Relaxed structures: MgNbPd6

In MgNbPd6, one Nb atom in 4 was replaced by Sc, Ti or Mo. All runs used one cell of 32 atoms, in which the atoms and the lattice relaxed.

MgNbPd6 (P4/mmm), relaxed in HSE06:
{"group": "P4/mmm", "cell": {"a": 3.936, "c": 7.849}, "sites": [["Mg", "1a", 0, 0, 0], ["Nb", "1b", 0, 0, 0.5], ["Pd", "1c", 0.5, 0.5, 0], ["Pd", "1d", 0.5, 0.5, 0.5], ["Pd", "4i", 0, 0.5, 0.2584]]}

MgNbPd6 (P4/mmm), relaxed in HISS:
{"group": "P4/mmm", "cell": {"a": 3.93, "c": 7.846}, "sites": [["Mg", "1a", 0, 0, 0], ["Nb", "1b", 0, 0, 0.5], ["Pd", "1c", 0.5, 0.5, 0], ["Pd", "1d", 0.5, 0.5, 0.5], ["Pd", "4i", 0, 0.5, 0.2591]]}

Sc substituting for Nb in MgNbPd6 (P4/mmm), 1 in 4, relaxed in r2SCAN:
{"group": "I4/mmm", "cell": {"a": 7.893, "c": 15.691}, "sites": [["Mg", "4d", 0, 0.5, 0.25], ["Mg", "4e", 0, 0, 0.2484], ["Nb", "2b", 0, 0, 0.5], ["Nb", "4c", 0, 0.5, 0], ["Pd", "8f", 0.25, 0.25, 0.25], ["Pd", "8h", 0.2472, 0.2472, 0.5], ["Pd", "16n", 0, 0.2489, 0.3775], ["Pd", "16n", 0, 0.2537, 0.123], ["Sc", "2a", 0, 0, 0]]}

Sc substituting for Nb in MgNbPd6 (P4/mmm), 1 in 4, relaxed in PBEsol:
{"group": "I4/mmm", "cell": {"a": 7.842, "c": 15.57}, "sites": [["Mg", "4d", 0, 0.5, 0.25], ["Mg", "4e", 0, 0, 0.2485], ["Nb", "2b", 0, 0, 0.5], ["Nb", "4c", 0, 0.5, 0], ["Pd", "8f", 0.25, 0.25, 0.25], ["Pd", "8h", 0.2473, 0.2473, 0.5], ["Pd", "16n", 0, 0.2491, 0.3774], ["Pd", "16n", 0, 0.2535, 0.1231], ["Sc", "2a", 0, 0, 0]]}

Sc substituting for Nb in MgNbPd6 (P4/mmm), 1 in 4, relaxed in HSE06:
{"group": "I4/mmm", "cell": {"a": 7.877, "c": 15.786}, "sites": [["Mg", "4d", 0, 0.5, 0.25], ["Mg", "4e", 0, 0, 0.2483], ["Nb", "2b", 0, 0, 0.5], ["Nb", "4c", 0, 0.5, 0], ["Pd", "8f", 0.25, 0.25, 0.25], ["Pd", "8h", 0.2467, 0.2467, 0.5], ["Pd", "16n", 0, 0.2486, 0.3787], ["Pd", "16n", 0, 0.2545, 0.1218], ["Sc", "2a", 0, 0, 0]]}

Sc substituting for Nb in MgNbPd6 (P4/mmm), 1 in 4, relaxed in HISS:
{"group": "I4/mmm", "cell": {"a": 7.868, "c": 15.785}, "sites": [["Mg", "4d", 0, 0.5, 0.25], ["Mg", "4e", 0, 0, 0.2482], ["Nb", "2b", 0, 0, 0.5], ["Nb", "4c", 0, 0.5, 0], ["Pd", "8f", 0.25, 0.25, 0.25], ["Pd", "8h", 0.2466, 0.2466, 0.5], ["Pd", "16n", 0, 0.2485, 0.379], ["Pd", "16n", 0, 0.2547, 0.1215], ["Sc", "2a", 0, 0, 0]]}

Ti substituting for Nb in MgNbPd6 (P4/mmm), 1 in 4, relaxed in r2SCAN:
{"group": "I4/mmm", "cell": {"a": 7.876, "c": 15.64}, "sites": [["Mg", "4d", 0, 0.5, 0.25], ["Mg", "4e", 0, 0, 0.2495], ["Nb", "2b", 0, 0, 0.5], ["Nb", "4c", 0, 0.5, 0], ["Pd", "8f", 0.25, 0.25, 0.25], ["Pd", "8h", 0.2495, 0.2495, 0.5], ["Pd", "16n", 0, 0.2493, 0.1213], ["Pd", "16n", 0, 0.2502, 0.3778], ["Ti", "2a", 0, 0, 0]]}

Ti substituting for Nb in MgNbPd6 (P4/mmm), 1 in 4, relaxed in PBEsol:
{"group": "I4/mmm", "cell": {"a": 7.829, "c": 15.518}, "sites": [["Mg", "4d", 0, 0.5, 0.25], ["Mg", "4e", 0, 0, 0.2496], ["Nb", "2b", 0, 0, 0.5], ["Nb", "4c", 0, 0.5, 0], ["Pd", "8f", 0.25, 0.25, 0.25], ["Pd", "8h", 0.2496, 0.2496, 0.5], ["Pd", "16n", 0, 0.2493, 0.1215], ["Pd", "16n", 0, 0.2502, 0.3777], ["Ti", "2a", 0, 0, 0]]}

Ti substituting for Nb in MgNbPd6 (P4/mmm), 1 in 4, relaxed in HSE06:
{"group": "I4/mmm", "cell": {"a": 7.852, "c": 15.742}, "sites": [["Mg", "4d", 0, 0.5, 0.25], ["Mg", "4e", 0, 0, 0.2493], ["Nb", "2b", 0, 0, 0.5], ["Nb", "4c", 0, 0.5, 0], ["Pd", "8f", 0.25, 0.25, 0.25], ["Pd", "8h", 0.2488, 0.2488, 0.5], ["Pd", "16n", 0, 0.2495, 0.12], ["Pd", "16n", 0, 0.2502, 0.3789], ["Ti", "2a", 0, 0, 0]]}

Ti substituting for Nb in MgNbPd6 (P4/mmm), 1 in 4, relaxed in HISS:
{"group": "I4/mmm", "cell": {"a": 7.841, "c": 15.743}, "sites": [["Mg", "4d", 0, 0.5, 0.25], ["Mg", "4e", 0, 0, 0.2493], ["Nb", "2b", 0, 0, 0.5], ["Nb", "4c", 0, 0.5, 0], ["Pd", "8f", 0.25, 0.25, 0.25], ["Pd", "8h", 0.2485, 0.2485, 0.5], ["Pd", "16n", 0, 0.2495, 0.1195], ["Pd", "16n", 0, 0.2502, 0.3791], ["Ti", "2a", 0, 0, 0]]}

Mo substituting for Nb in MgNbPd6 (P4/mmm), 1 in 4, relaxed in r2SCAN:
{"group": "I4/mmm", "cell": {"a": 7.875, "c": 15.647}, "sites": [["Mg", "4d", 0, 0.5, 0.25], ["Mg", "4e", 0, 0, 0.2506], ["Mo", "2a", 0, 0, 0], ["Nb", "2b", 0, 0, 0.5], ["Nb", "4c", 0, 0.5, 0], ["Pd", "8f", 0.25, 0.25, 0.25], ["Pd", "8h", 0.2485, 0.2485, 0], ["Pd", "16n", 0, 0.2483, 0.1213], ["Pd", "16n", 0, 0.2503, 0.3784]]}

Mo substituting for Nb in MgNbPd6 (P4/mmm), 1 in 4, relaxed in PBEsol:
{"group": "I4/mmm", "cell": {"a": 7.826, "c": 15.537}, "sites": [["Mg", "4d", 0, 0.5, 0.25], ["Mg", "4e", 0, 0, 0.2506], ["Mo", "2a", 0, 0, 0], ["Nb", "2b", 0, 0, 0.5], ["Nb", "4c", 0, 0.5, 0], ["Pd", "8f", 0.25, 0.25, 0.25], ["Pd", "8h", 0.2485, 0.2485, 0], ["Pd", "16n", 0, 0.2483, 0.1213], ["Pd", "16n", 0, 0.2503, 0.3783]]}

Mo substituting for Nb in MgNbPd6 (P4/mmm), 1 in 4, relaxed in HSE06:
{"group": "I4/mmm", "cell": {"a": 7.861, "c": 15.668}, "sites": [["Mg", "4d", 0, 0.5, 0.25], ["Mg", "4e", 0, 0, 0.2505], ["Mo", "2a", 0, 0, 0], ["Nb", "2b", 0, 0, 0.5], ["Nb", "4c", 0, 0.5, 0], ["Pd", "8f", 0.25, 0.25, 0.25], ["Pd", "8h", 0.2486, 0.2486, 0], ["Pd", "16n", 0, 0.2483, 0.1203], ["Pd", "16n", 0, 0.2503, 0.3794]]}

Mo substituting for Nb in MgNbPd6 (P4/mmm), 1 in 4, relaxed in HISS:
{"group": "I4/mmm", "cell": {"a": 7.85, "c": 15.659}, "sites": [["Mg", "4d", 0, 0.5, 0.25], ["Mg", "4e", 0, 0, 0.2504], ["Mo", "2a", 0, 0, 0], ["Nb", "2b", 0, 0, 0.5], ["Nb", "4c", 0, 0.5, 0], ["Pd", "8f", 0.25, 0.25, 0.25], ["Pd", "8h", 0.2487, 0.2487, 0], ["Pd", "16n", 0, 0.2483, 0.12], ["Pd", "16n", 0, 0.2504, 0.3797]]}
